Crystal record: BiFeVO5 (P-1)

The starting structure is that of MnBiVO5 (P-1), with Mn replaced by Fe.

Method
VASP relaxed the atoms and the lattice in PBE+U, with PBE PAW potentials (O, V_pv, Fe_pv, Bi), a 520 eV cutoff, Gaussian smearing of 0.05 eV, U = 3.25 eV on V d, U = 5.3 eV on Fe d and 5×4×4 k-points along the computed cell's own vectors. r2SCAN was run once at that geometry, with no U, from the same starting spins. The spins are collinear and spin–orbit coupling is left out, so no moment has an orbital part. An atom's moment is the part within a sphere round it, so the atoms' moments needn't add up to the cell's. In a test, such moments on V to Ni lay typically 0.2 to 0.4 μB from measured ordered moments. In a test, a search of spin orders like the one below ended with antiparallel spins for three in four known antiferromagnets, and with parallel ones for seven in eight ferromagnets.

Computing times, on virtual CPUs of a shared server
Method | k-points | Work | Runs | Total CPU time
PBE+U (VASP) | 5×4×4 | 1 cell of 16 atoms, relaxed | 5 | 6.5 h
r2SCAN (VASP) | 5×4×4 | 1 cell of 16 atoms, fixed geometry | 1 | 61 min
A total includes any relaxation, mostly from another method's geometry, and further runs for band edges, spin states, other properties or references, whose cells and meshes can differ.

The PBE+U formation energy is against the pure elements, each relaxed by the same method but with no U on V or Fe. It includes the fitted corrections of Wang et al. (2021) that the Materials Project uses: −0.687 eV for each O, −1.700 eV for each V and −2.256 eV for each Fe. In a test on known compounds, such values lay typically 0.05 eV per atom from measured enthalpies, and over 0.18 in one case of ten. It doesn't show whether the crystal is stable against other compounds.

Structure
The crystal is triclinic (P-1). Its 16-atom cell in POSCAR format:
BiFeVO5
1.0
5.3684 -0.029 0.0093
-0.8608 7.0112 -0.0198
-2.0922 -2.684 6.2355
O V Fe Bi
10 2 2 2
Direct
0.2285 0.6596 0.2358
0.7715 0.3404 0.7642
0.4316 0.0813 0.2854
0.5684 0.9187 0.7146
0.6135 0.7532 0.0617
0.3865 0.2468 0.9383
0.7308 0.4982 0.4449
0.2692 0.5018 0.5551
0.9221 0.2242 0.1301
0.0779 0.7758 0.8699
0.6631 0.185 0.889
0.3369 0.815 0.111
0.3314 0.3724 0.2365
0.6686 0.6276 0.7635
0.1057 0.7594 0.5389
0.8943 0.2406 0.4611

Spin moments in μB, in the same order of atoms:
PBE+U: 0.01 0.01 0.00 0.00 0.00 0.00 0.04 0.04 0.01 0.01 0.09 0.09 3.74 3.74 0.02 0.02
r2SCAN: 0.03 0.03 0.02 0.02 0.03 0.03 0.08 0.08 0.04 0.04 0.01 0.01 3.67 3.67 0.01 0.01

Results
Property | Method and value
Net spin moment of the 16-atom cell | PBE+U gives 8.00 μB, r2SCAN gives 8.00 μB
Formation energy | PBE+U gives −2.011 eV/atom
Volume | PBE+U gives 14.65 Å³ per atom

In PBE+U the state given has parallel spins, and a gap at the computed k-points. Its spins started with sizes of 3 μB on V and 5 μB on Fe. The crystal was first relaxed from a start with parallel spins, and one other pattern of signs was then tried at that geometry. The first state is the one given. The other had antiparallel spins that cancel, and lay 1 meV per atom of Fe above it. So small a difference leaves the true order open. The relaxation kept the symmetry of the atoms and their starting spins. Any distortions of under 0.02 Å were then averaged out.